Relaxed structures: Pt10SnPb

In Pt10SnPb, every Sn atom was replaced by Si, Ga, Ge or In. Each began in the structure of Pt10SnPb, and the atoms and the lattice relaxed within its symmetry.

Pt10SnPb (Pmmm), relaxed in r2SCAN (our DFT code):
{"group": "Pmmm", "cell": {"a": 3.977, "b": 4.069, "c": 12.043}, "sites": [["Pb", "1f", 0.5, 0.5, 0], ["Pt", "1a", 0, 0, 0], ["Pt", "1g", 0, 0.5, 0.5], ["Pt", "2q", 0, 0, 0.3347], ["Pt", "2r", 0, 0.5, 0.1751], ["Pt", "2s", 0.5, 0, 0.1707], ["Pt", "2t", 0.5, 0.5, 0.3391], ["Sn", "1d", 0.5, 0, 0.5]]}

Pt10SnPb (Pmmm), relaxed in PBEsol (our DFT code):
{"group": "Pmmm", "cell": {"a": 3.969, "b": 4.032, "c": 11.976}, "sites": [["Pb", "1f", 0.5, 0.5, 0], ["Pt", "1a", 0, 0, 0], ["Pt", "1g", 0, 0.5, 0.5], ["Pt", "2q", 0, 0, 0.3342], ["Pt", "2r", 0, 0.5, 0.1744], ["Pt", "2s", 0.5, 0, 0.1708], ["Pt", "2t", 0.5, 0.5, 0.3379], ["Sn", "1d", 0.5, 0, 0.5]]}

Pt10SnPb (Pmmm), relaxed in BEEF-vdW (VASP):
{"group": "Pmmm", "cell": {"a": 4.033, "b": 4.144, "c": 12.208}, "sites": [["Pb", "1f", 0.5, 0.5, 0], ["Pt", "1a", 0, 0, 0], ["Pt", "1g", 0, 0.5, 0.5], ["Pt", "2q", 0, 0, 0.3352], ["Pt", "2r", 0, 0.5, 0.1758], ["Pt", "2s", 0.5, 0, 0.1717], ["Pt", "2t", 0.5, 0.5, 0.3392], ["Sn", "1d", 0.5, 0, 0.5]]}

Pt10SnPb (Pmmm), relaxed in r2SCAN+rVV10 (our DFT code):
{"group": "Pmmm", "cell": {"a": 3.967, "b": 4.048, "c": 11.983}, "sites": [["Pb", "1f", 0.5, 0.5, 0], ["Pt", "1a", 0, 0, 0], ["Pt", "1g", 0, 0.5, 0.5], ["Pt", "2q", 0, 0, 0.3346], ["Pt", "2r", 0, 0.5, 0.1745], ["Pt", "2s", 0.5, 0, 0.1705], ["Pt", "2t", 0.5, 0.5, 0.3386], ["Sn", "1d", 0.5, 0, 0.5]]}

Pt10SnPb (Pmmm), relaxed in HSE06 (our DFT code):
{"group": "Pmmm", "cell": {"a": 3.898, "b": 4.12, "c": 12.026}, "sites": [["Pb", "1f", 0.5, 0.5, 0], ["Pt", "1a", 0, 0, 0], ["Pt", "1g", 0, 0.5, 0.5], ["Pt", "2q", 0, 0, 0.3352], ["Pt", "2r", 0, 0.5, 0.1751], ["Pt", "2s", 0.5, 0, 0.17], ["Pt", "2t", 0.5, 0.5, 0.3396], ["Sn", "1d", 0.5, 0, 0.5]]}

Pt10SnPb (Pmmm), relaxed in HISS (our DFT code):
{"group": "Pmmm", "cell": {"a": 3.864, "b": 4.147, "c": 11.939}, "sites": [["Pb", "1f", 0.5, 0.5, 0], ["Pt", "1a", 0, 0, 0], ["Pt", "1g", 0, 0.5, 0.5], ["Pt", "2q", 0, 0, 0.3346], ["Pt", "2r", 0, 0.5, 0.1745], ["Pt", "2s", 0.5, 0, 0.1681], ["Pt", "2t", 0.5, 0.5, 0.3399], ["Sn", "1d", 0.5, 0, 0.5]]}

Pt10PbSi (Pmmm), unstable to distortion according to a learned potential, relaxed in PBEsol (our DFT code):
{"group": "Pmmm", "cell": {"a": 3.961, "b": 3.982, "c": 11.734}, "sites": [["Pb", "1f", 0.5, 0.5, 0], ["Pt", "1a", 0, 0, 0], ["Pt", "1g", 0, 0.5, 0.5], ["Pt", "2q", 0, 0, 0.3458], ["Pt", "2r", 0, 0.5, 0.1807], ["Pt", "2s", 0.5, 0, 0.1765], ["Pt", "2t", 0.5, 0.5, 0.3501], ["Si", "1d", 0.5, 0, 0.5]]}

Pt10PbSi (Pmmm), unstable to distortion according to a learned potential, relaxed in r2SCAN+rVV10 (our DFT code):
{"group": "Pmmm", "cell": {"a": 3.966, "b": 3.996, "c": 11.729}, "sites": [["Pb", "1f", 0.5, 0.5, 0], ["Pt", "1a", 0, 0, 0], ["Pt", "1g", 0, 0.5, 0.5], ["Pt", "2q", 0, 0, 0.3463], ["Pt", "2r", 0, 0.5, 0.1807], ["Pt", "2s", 0.5, 0, 0.1762], ["Pt", "2t", 0.5, 0.5, 0.3506], ["Si", "1d", 0.5, 0, 0.5]]}

Pt10PbSi (Pmmm), unstable to distortion according to a learned potential, relaxed in HSE06 (our DFT code):
{"group": "Pmmm", "cell": {"a": 3.977, "b": 4.073, "c": 11.511}, "sites": [["Pb", "1f", 0.5, 0.5, 0], ["Pt", "1a", 0, 0, 0], ["Pt", "1g", 0, 0.5, 0.5], ["Pt", "2q", 0, 0, 0.3495], ["Pt", "2r", 0, 0.5, 0.1813], ["Pt", "2s", 0.5, 0, 0.1757], ["Pt", "2t", 0.5, 0.5, 0.3509], ["Si", "1d", 0.5, 0, 0.5]]}

Pt10PbSi (Pmmm), unstable to distortion according to a learned potential, relaxed in HISS (our DFT code):
{"group": "Pmmm", "cell": {"a": 3.975, "b": 4.062, "c": 11.43}, "sites": [["Pb", "1f", 0.5, 0.5, 0], ["Pt", "1a", 0, 0, 0], ["Pt", "1g", 0, 0.5, 0.5], ["Pt", "2q", 0, 0, 0.3497], ["Pt", "2r", 0, 0.5, 0.1812], ["Pt", "2s", 0.5, 0, 0.1752], ["Pt", "2t", 0.5, 0.5, 0.3516], ["Si", "1d", 0.5, 0, 0.5]]}

Pt10GaPb (Pmmm), relaxed in PBEsol (our DFT code):
{"group": "Pmmm", "cell": {"a": 3.923, "b": 3.986, "c": 11.922}, "sites": [["Ga", "1d", 0.5, 0, 0.5], ["Pb", "1f", 0.5, 0.5, 0], ["Pt", "1a", 0, 0, 0], ["Pt", "1g", 0, 0.5, 0.5], ["Pt", "2q", 0, 0, 0.3413], ["Pt", "2r", 0, 0.5, 0.1794], ["Pt", "2s", 0.5, 0, 0.1746], ["Pt", "2t", 0.5, 0.5, 0.3454]]}

Pt10GaPb (Pmmm), relaxed in r2SCAN+rVV10 (our DFT code):
{"group": "Pmmm", "cell": {"a": 3.925, "b": 3.997, "c": 11.938}, "sites": [["Ga", "1d", 0.5, 0, 0.5], ["Pb", "1f", 0.5, 0.5, 0], ["Pt", "1a", 0, 0, 0], ["Pt", "1g", 0, 0.5, 0.5], ["Pt", "2q", 0, 0, 0.3417], ["Pt", "2r", 0, 0.5, 0.1795], ["Pt", "2s", 0.5, 0, 0.1742], ["Pt", "2t", 0.5, 0.5, 0.346]]}

Pt10GaPb (Pmmm), relaxed in HSE06 (our DFT code):
{"group": "Pmmm", "cell": {"a": 3.9, "b": 4.024, "c": 11.969}, "sites": [["Ga", "1d", 0.5, 0, 0.5], ["Pb", "1f", 0.5, 0.5, 0], ["Pt", "1a", 0, 0, 0], ["Pt", "1g", 0, 0.5, 0.5], ["Pt", "2q", 0, 0, 0.3422], ["Pt", "2r", 0, 0.5, 0.1794], ["Pt", "2s", 0.5, 0, 0.1739], ["Pt", "2t", 0.5, 0.5, 0.3461]]}

Pt10GaPb (Pmmm), relaxed in HISS (our DFT code):
{"group": "Pmmm", "cell": {"a": 3.875, "b": 4.015, "c": 11.95}, "sites": [["Ga", "1d", 0.5, 0, 0.5], ["Pb", "1f", 0.5, 0.5, 0], ["Pt", "1a", 0, 0, 0], ["Pt", "1g", 0, 0.5, 0.5], ["Pt", "2q", 0, 0, 0.3426], ["Pt", "2r", 0, 0.5, 0.179], ["Pt", "2s", 0.5, 0, 0.1735], ["Pt", "2t", 0.5, 0.5, 0.3463]]}

Pt10PbGe (Pmmm), relaxed in PBEsol (our DFT code):
{"group": "Pmmm", "cell": {"a": 3.949, "b": 4.023, "c": 11.792}, "sites": [["Ge", "1d", 0.5, 0, 0.5], ["Pb", "1f", 0.5, 0.5, 0], ["Pt", "1a", 0, 0, 0], ["Pt", "1g", 0, 0.5, 0.5], ["Pt", "2q", 0, 0, 0.3422], ["Pt", "2r", 0, 0.5, 0.1787], ["Pt", "2s", 0.5, 0, 0.1741], ["Pt", "2t", 0.5, 0.5, 0.3451]]}

Pt10PbGe (Pmmm), relaxed in r2SCAN+rVV10 (our DFT code):
{"group": "Pmmm", "cell": {"a": 3.947, "b": 4.042, "c": 11.793}, "sites": [["Ge", "1d", 0.5, 0, 0.5], ["Pb", "1f", 0.5, 0.5, 0], ["Pt", "1a", 0, 0, 0], ["Pt", "1g", 0, 0.5, 0.5], ["Pt", "2q", 0, 0, 0.3428], ["Pt", "2r", 0, 0.5, 0.1787], ["Pt", "2s", 0.5, 0, 0.1739], ["Pt", "2t", 0.5, 0.5, 0.3455]]}

Pt10PbGe (Pmmm), relaxed in HSE06 (our DFT code):
{"group": "Pmmm", "cell": {"a": 3.876, "b": 4.112, "c": 11.837}, "sites": [["Ge", "1d", 0.5, 0, 0.5], ["Pb", "1f", 0.5, 0.5, 0], ["Pt", "1a", 0, 0, 0], ["Pt", "1g", 0, 0.5, 0.5], ["Pt", "2q", 0, 0, 0.345], ["Pt", "2r", 0, 0.5, 0.1784], ["Pt", "2s", 0.5, 0, 0.1741], ["Pt", "2t", 0.5, 0.5, 0.3446]]}

Pt10PbGe (Pmmm), relaxed in HISS (our DFT code):
{"group": "Pmmm", "cell": {"a": 3.835, "b": 4.119, "c": 11.826}, "sites": [["Ge", "1d", 0.5, 0, 0.5], ["Pb", "1f", 0.5, 0.5, 0], ["Pt", "1a", 0, 0, 0], ["Pt", "1g", 0, 0.5, 0.5], ["Pt", "2q", 0, 0, 0.3457], ["Pt", "2r", 0, 0.5, 0.1777], ["Pt", "2s", 0.5, 0, 0.1739], ["Pt", "2t", 0.5, 0.5, 0.3444]]}

Pt10InPb (Pmmm), relaxed in PBEsol (our DFT code):
{"group": "Pmmm", "cell": {"a": 3.939, "b": 4.027, "c": 12.047}, "sites": [["In", "1d", 0.5, 0, 0.5], ["Pb", "1f", 0.5, 0.5, 0], ["Pt", "1a", 0, 0, 0], ["Pt", "1g", 0, 0.5, 0.5], ["Pt", "2q", 0, 0, 0.333], ["Pt", "2r", 0, 0.5, 0.1749], ["Pt", "2s", 0.5, 0, 0.1705], ["Pt", "2t", 0.5, 0.5, 0.3376]]}

Pt10InPb (Pmmm), relaxed in BEEF-vdW (VASP):
{"group": "Pmmm", "cell": {"a": 4.012, "b": 4.134, "c": 12.277}, "sites": [["In", "1d", 0.5, 0, 0.5], ["Pb", "1f", 0.5, 0.5, 0], ["Pt", "1a", 0, 0, 0], ["Pt", "1g", 0, 0.5, 0.5], ["Pt", "2q", 0, 0, 0.3333], ["Pt", "2r", 0, 0.5, 0.1759], ["Pt", "2s", 0.5, 0, 0.1711], ["Pt", "2t", 0.5, 0.5, 0.3387]]}

Pt10InPb (Pmmm), relaxed in r2SCAN+rVV10 (our DFT code):
{"group": "Pmmm", "cell": {"a": 3.938, "b": 4.042, "c": 12.064}, "sites": [["In", "1d", 0.5, 0, 0.5], ["Pb", "1f", 0.5, 0.5, 0], ["Pt", "1a", 0, 0, 0], ["Pt", "1g", 0, 0.5, 0.5], ["Pt", "2q", 0, 0, 0.3331], ["Pt", "2r", 0, 0.5, 0.175], ["Pt", "2s", 0.5, 0, 0.17], ["Pt", "2t", 0.5, 0.5, 0.3383]]}

Pt10InPb (Pmmm), relaxed in HSE06 (our DFT code):
{"group": "Pmmm", "cell": {"a": 3.864, "b": 4.115, "c": 12.128}, "sites": [["In", "1d", 0.5, 0, 0.5], ["Pb", "1f", 0.5, 0.5, 0], ["Pt", "1a", 0, 0, 0], ["Pt", "1g", 0, 0.5, 0.5], ["Pt", "2q", 0, 0, 0.3318], ["Pt", "2r", 0, 0.5, 0.1745], ["Pt", "2s", 0.5, 0, 0.1685], ["Pt", "2t", 0.5, 0.5, 0.3392]]}

Pt10InPb (Pmmm), relaxed in HISS (our DFT code):
{"group": "Pmmm", "cell": {"a": 3.826, "b": 4.125, "c": 12.1}, "sites": [["In", "1d", 0.5, 0, 0.5], ["Pb", "1f", 0.5, 0.5, 0], ["Pt", "1a", 0, 0, 0], ["Pt", "1g", 0, 0.5, 0.5], ["Pt", "2q", 0, 0, 0.3312], ["Pt", "2r", 0, 0.5, 0.1739], ["Pt", "2s", 0.5, 0, 0.1675], ["Pt", "2t", 0.5, 0.5, 0.3396]]}

Pt10PbGe (Pmmm), held on the lattice of Pt10SnPb, relaxed in r2SCAN (our DFT code):
{"group": "Pmmm", "cell": {"a": 3.976, "b": 4.071, "c": 12.041}, "sites": [["Ge", "1d", 0.5, 0, 0.5], ["Pb", "1f", 0.5, 0.5, 0], ["Pt", "1a", 0, 0, 0], ["Pt", "1g", 0, 0.5, 0.5], ["Pt", "2q", 0, 0, 0.3428], ["Pt", "2r", 0, 0.5, 0.1808], ["Pt", "2s", 0.5, 0, 0.1743], ["Pt", "2t", 0.5, 0.5, 0.3466]]}

Pt10PbGe (Pmmm), held on the lattice of Pt10SnPb, relaxed in PBEsol (our DFT code):
{"group": "Pmmm", "cell": {"a": 3.969, "b": 4.032, "c": 11.976}, "sites": [["Ge", "1d", 0.5, 0, 0.5], ["Pb", "1f", 0.5, 0.5, 0], ["Pt", "1a", 0, 0, 0], ["Pt", "1g", 0, 0.5, 0.5], ["Pt", "2q", 0, 0, 0.3419], ["Pt", "2r", 0, 0.5, 0.18], ["Pt", "2s", 0.5, 0, 0.1744], ["Pt", "2t", 0.5, 0.5, 0.3457]]}

Pt10PbGe (Pmmm), held on the lattice of Pt10SnPb, relaxed in r2SCAN+rVV10 (our DFT code):
{"group": "Pmmm", "cell": {"a": 3.969, "b": 4.047, "c": 11.985}, "sites": [["Ge", "1d", 0.5, 0, 0.5], ["Pb", "1f", 0.5, 0.5, 0], ["Pt", "1a", 0, 0, 0], ["Pt", "1g", 0, 0.5, 0.5], ["Pt", "2q", 0, 0, 0.3424], ["Pt", "2r", 0, 0.5, 0.18], ["Pt", "2s", 0.5, 0, 0.1741], ["Pt", "2t", 0.5, 0.5, 0.3463]]}

Pt10PbGe (Pmmm), held on the lattice of Pt10SnPb, relaxed in HSE06 (our DFT code):
{"group": "Pmmm", "cell": {"a": 3.898, "b": 4.121, "c": 12.026}, "sites": [["Ge", "1d", 0.5, 0, 0.5], ["Pb", "1f", 0.5, 0.5, 0], ["Pt", "1a", 0, 0, 0], ["Pt", "1g", 0, 0.5, 0.5], ["Pt", "2q", 0, 0, 0.3447], ["Pt", "2r", 0, 0.5, 0.1797], ["Pt", "2s", 0.5, 0, 0.1743], ["Pt", "2t", 0.5, 0.5, 0.3453]]}

Pt10PbGe (Pmmm), held on the lattice of Pt10SnPb, relaxed in HISS (our DFT code):
{"group": "Pmmm", "cell": {"a": 3.864, "b": 4.147, "c": 11.939}, "sites": [["Ge", "1d", 0.5, 0, 0.5], ["Pb", "1f", 0.5, 0.5, 0], ["Pt", "1a", 0, 0, 0], ["Pt", "1g", 0, 0.5, 0.5], ["Pt", "2q", 0, 0, 0.3459], ["Pt", "2r", 0, 0.5, 0.1786], ["Pt", "2s", 0.5, 0, 0.1742], ["Pt", "2t", 0.5, 0.5, 0.345]]}
